Trigonal CaFeAs2O6 from first principles

CaFeAs2O6 was modelled from CaFeBi2O6 (R3) by replacing Bi by As.

Method
We optimised the atoms and lattice with plane-wave r2SCAN in VASP, keeping the symmetry. We then ran the hybrid HSE06 (VASP) on the result. For comparison we relaxed it with PBEsol (VASP).

Computing times, on virtual CPUs of a shared Intel Xeon server
Method | k-points | One run
r2SCAN (VASP) | 5×5×5 | not given
PBEsol (VASP) | 5×5×5 | not given
OFR2 (VASP) | 5×5×5 | not given
CAM-B3LYP (VASP) | 3×3×3 | not given
HSE06 (VASP) | 3×3×3 | not given
HSE06+BSE (VASP) | 7×7×7 | not given
PBEsol+DMFT (w2dynamics) | 8×8×8 | 8.5 min on 8 CPUs
One run is the wall time to compute the 10-atom cell from scratch, at fixed geometry with those k-points, plus any analysis of its bands, orbitals and charges, which differs between methods. The time of a method with +BSE in its name includes its semilocal bands and screening, but not the run whose gap it borrows. DMFT's k-points and times are for primitive cells, which can have fewer atoms, and one run covers its bands and all the iterations of its loop.

Bulk CaFeAs2O6 was computed with parallel spins. At its relaxed geometry under PBEsol, one antiparallel start ends about 45 meV per magnetic atom higher, and no other order was tried.

Properties
Method | Band gap (eV) | Formation energy (eV/atom) | Spin moment per atom (μB) | Volume per atom (Å³)
r2SCAN | 0.67 | −1.650 | 0.40 | 14.40
HSE06 | 1.40 | n/a | 0.40 | n/a
PBEsol | 0.24 | −1.500 | 0.40 | 13.03

In r2SCAN the valence edge is mainly O p; the conduction edge is mainly O p. CAM-B3LYP typically makes a semiconductor's gap 2.5 eV too wide. The hybrid CAM-B3LYP in the program VASP disagrees on the band gap, giving 4.21 eV. LDA in the program GPAW has no result, as its relaxation didn't settle in 14 steps. Dynamical mean-field theory (PBEsol+DMFT in w2dynamics; U = 7.2 eV and J = 0.82 eV on Fe d; a static U of 2 eV on As p and 8 eV on O p) describes the paramagnet at 600 K. Such results depend on U and J, and some true Mott insulators stay metals. The paramagnet is a metal whose carriers scatter off the localised d electrons of Fe, so no mass enhancement is given. It has unscreened d moments of up to 4.7 μB. Excitons were added by the Bethe-Salpeter equation (HSE06+BSE, in VASP), on r2SCAN bands moved rigidly to the gap of HSE06. In tests, such excitons' binding energies lay 10 to 90% above those of published calculations. The ions are held still. In a polar crystal their screening weakens the real binding, at times severalfold if it is well under 1 eV. In a magnet the binding energy is rough, and excitons that flip a spin are left out. HSE06's gap is often 1 to 3 eV too narrow in a wide-gap crystal, and about 1 eV in a thin film, which puts the excitons too low by as much, and an index up to 15% too high. In HSE06+BSE, the lowest direct exciton's binding energy is 0.79 eV and the lowest bright exciton's energy is 1.17 eV. The binding energy counts from the smallest direct gap, and that exciton is dark or weak.

Stability
At 0 K, the machine-learned potential PET-OMat-S finds no imaginary vibration in a supercell of 80 atoms.

Structure
The crystal is trigonal (R3). Its primitive cell in fractional coordinates:
a, b, c = 6.218, 6.218, 6.218 Å; α, β, γ = 53.48°, 53.48°, 53.48°
O 0.131 0.6545 0.3763
O 0.6545 0.3763 0.131
O 0.3763 0.131 0.6545
O 0.6589 0.7772 0.178
O 0.7772 0.178 0.6589
O 0.178 0.6589 0.7772
Ca 0.9979 0.9979 0.9979
Fe 0.4875 0.4875 0.4875
As 0.8143 0.8143 0.8143
As 0.3207 0.3207 0.3207